Relaxed structures: BiSO

Films of BiSO with (100) faces were cut to different thicknesses. Each has the bulk's composition, and bare surfaces. Indices refer to the conventional cell of the ordered crystal (I4/mmm). The in-plane lattice was held at the bulk's, and all atoms relaxed.

BiSO (I4/mmm), relaxed in r2SCAN+D3(BJ)-ATM:
{"group": "I4/mmm", "cell": {"a": 3.916, "c": 14.606}, "sites": [["Bi", "4e", 0, 0, 0.163], ["O", "4d", 0, 0.5, 0.25], ["S", "4e", 0, 0, 0.4293]]}

The (100) surface of BiSO (I4/mmm), 3.9 Å film, relaxed in r2SCAN:
12
Lattice="3.93 0 0 0 14.6856 0 0 0 14.9545" pbc="T T F"
S 1.965 1.036 6.394
S 1.965 13.65 6.394
O 0 3.802 6.553
O 0 10.883 6.553
Bi 1.965 5.029 6.948
Bi 1.965 9.657 6.948
Bi 0 2.314 8.007
Bi 0 12.372 8.007
O 1.965 3.541 8.401
O 1.965 11.145 8.401
S 0 6.307 8.56
S 0 8.379 8.56

The (100) surface of BiSO (I4/mmm), 3.9 Å film, relaxed in PBEsol:
12
Lattice="3.9089 0 0 0 14.5462 0 0 0 14.9545" pbc="T T F"
S 1.954 1.036 6.356
S 1.954 13.51 6.356
O 0 3.776 6.53
O 0 10.77 6.53
Bi 1.954 5.002 6.973
Bi 1.954 9.544 6.973
Bi 0 2.271 7.982
Bi 0 12.275 7.982
O 1.954 3.497 8.424
O 1.954 11.049 8.424
S 0 6.237 8.599
S 0 8.309 8.599

The (100) surface of BiSO (I4/mmm), 3.9 Å film, relaxed in r2SCAN+D3(BJ)-ATM:
12
Lattice="3.9163 0 0 0 14.6064 0 0 0 14.9545" pbc="T T F"
S 1.958 1.036 6.362
S 1.958 13.571 6.362
O 0 3.788 6.551
O 0 10.819 6.551
Bi 1.958 5.015 6.961
Bi 1.958 9.591 6.961
Bi 0 2.288 7.993
Bi 0 12.318 7.993
O 1.958 3.516 8.404
O 1.958 11.091 8.404
S 0 6.267 8.592
S 0 8.339 8.592

The (100) surface of BiSO (I4/mmm), 5.9 Å film, relaxed in r2SCAN:
18
Lattice="3.93 0 0 0 14.6856 0 0 0 16.909" pbc="T T F"
O 0 3.744 6.495
O 0 10.942 6.495
S 1.965 1.029 6.598
Bi 1.965 4.765 6.603
Bi 1.965 9.921 6.603
S 1.965 13.656 6.598
Bi 0 2.131 8.454
O 1.965 3.744 8.454
S 0 6.315 8.454
S 0 8.371 8.454
O 1.965 10.941 8.454
Bi 0 12.555 8.454
S 1.965 1.029 10.311
Bi 1.965 4.765 10.306
Bi 1.965 9.921 10.306
S 1.965 13.656 10.311
O 0 3.744 10.414
O 0 10.942 10.414

The (100) surface of BiSO (I4/mmm), 5.9 Å film, relaxed in PBEsol:
18
Lattice="3.9089 0 0 0 14.5462 0 0 0 16.909" pbc="T T F"
O 0 3.726 6.448
O 0 10.82 6.448
S 1.954 1.029 6.636
Bi 1.954 4.761 6.606
Bi 1.954 9.785 6.606
S 1.954 13.518 6.636
Bi 0 2.129 8.454
O 1.954 3.714 8.454
S 0 6.244 8.454
S 0 8.302 8.454
O 1.954 10.832 8.454
Bi 0 12.417 8.454
S 1.954 1.029 10.273
Bi 1.954 4.761 10.303
Bi 1.954 9.785 10.303
S 1.954 13.518 10.273
O 0 3.726 10.461
O 0 10.82 10.461

The (100) surface of BiSO (I4/mmm), 5.9 Å film, relaxed in r2SCAN+D3(BJ)-ATM:
18
Lattice="3.9163 0 0 0 14.6064 0 0 0 16.909" pbc="T T F"
O 0 3.721 6.49
O 0 10.885 6.49
S 1.958 1.029 6.597
Bi 1.958 4.747 6.602
Bi 1.958 9.859 6.602
S 1.958 13.578 6.597
Bi 0 2.115 8.454
O 1.958 3.728 8.454
S 0 6.277 8.454
S 0 8.329 8.454
O 1.958 10.878 8.454
Bi 0 12.491 8.454
S 1.958 1.029 10.312
Bi 1.958 4.747 10.307
Bi 1.958 9.859 10.307
S 1.958 13.578 10.312
O 0 3.721 10.419
O 0 10.885 10.419

The (100) surface of BiSO (I4/mmm), 7.8 Å film, relaxed in r2SCAN:
24
Lattice="3.93 0 0 0 14.6856 0 0 0 18.8635" pbc="T T F"
O 0 3.675 6.481
O 0 11.01 6.481
S 1.965 1.033 6.551
Bi 1.965 4.819 6.621
Bi 1.965 9.867 6.621
S 1.965 13.652 6.551
Bi 0 2.299 8.163
S 0 6.311 8.16
S 0 8.375 8.16
Bi 0 12.386 8.163
O 1.965 3.665 8.346
O 1.965 11.02 8.346
O 0 3.678 10.518
O 0 11.008 10.518
S 1.965 1.032 10.703
Bi 1.965 5.043 10.7
Bi 1.965 9.642 10.7
S 1.965 13.654 10.703
Bi 0 2.524 12.242
Bi 0 12.161 12.242
S 0 6.31 12.312
S 0 8.376 12.312
O 1.965 3.668 12.383
O 1.965 11.018 12.383

The (100) surface of BiSO (I4/mmm), 7.8 Å film, relaxed in PBEsol:
24
Lattice="3.9089 0 0 0 14.5462 0 0 0 18.8635" pbc="T T F"
O 0 3.641 6.482
O 0 10.905 6.482
S 1.954 1.034 6.583
Bi 1.954 4.791 6.649
Bi 1.954 9.755 6.649
S 1.954 13.513 6.583
Bi 0 2.265 8.201
S 0 6.239 8.224
S 0 8.307 8.224
Bi 0 12.281 8.201
O 1.954 3.639 8.383
O 1.954 10.907 8.383
O 0 3.634 10.48
O 0 10.912 10.48
S 1.954 1.034 10.639
S 1.954 13.512 10.639
Bi 1.954 5.008 10.662
Bi 1.954 9.538 10.662
Bi 0 2.482 12.214
Bi 0 12.064 12.214
S 0 6.24 12.28
S 0 8.307 12.28
O 1.954 3.632 12.381
O 1.954 10.914 12.381

The (100) surface of BiSO (I4/mmm), 7.8 Å film, relaxed in r2SCAN+D3(BJ)-ATM:
24
Lattice="3.9163 0 0 0 14.6064 0 0 0 18.8635" pbc="T T F"
S 1.958 1.033 6.544
O 0 3.664 6.485
O 0 10.943 6.485
S 1.958 13.574 6.544
Bi 1.958 4.809 6.638
Bi 1.958 9.798 6.638
Bi 0 2.28 8.167
S 0 6.273 8.205
S 0 8.334 8.205
Bi 0 12.327 8.167
O 1.958 3.648 8.356
O 1.958 10.959 8.356
O 0 3.656 10.508
O 0 10.951 10.508
S 1.958 1.031 10.658
Bi 1.958 5.023 10.696
Bi 1.958 9.583 10.696
S 1.958 13.576 10.658
Bi 0 2.494 12.225
Bi 0 12.112 12.225
S 0 6.271 12.319
S 0 8.336 12.319
O 1.958 3.64 12.378
O 1.958 10.967 12.378
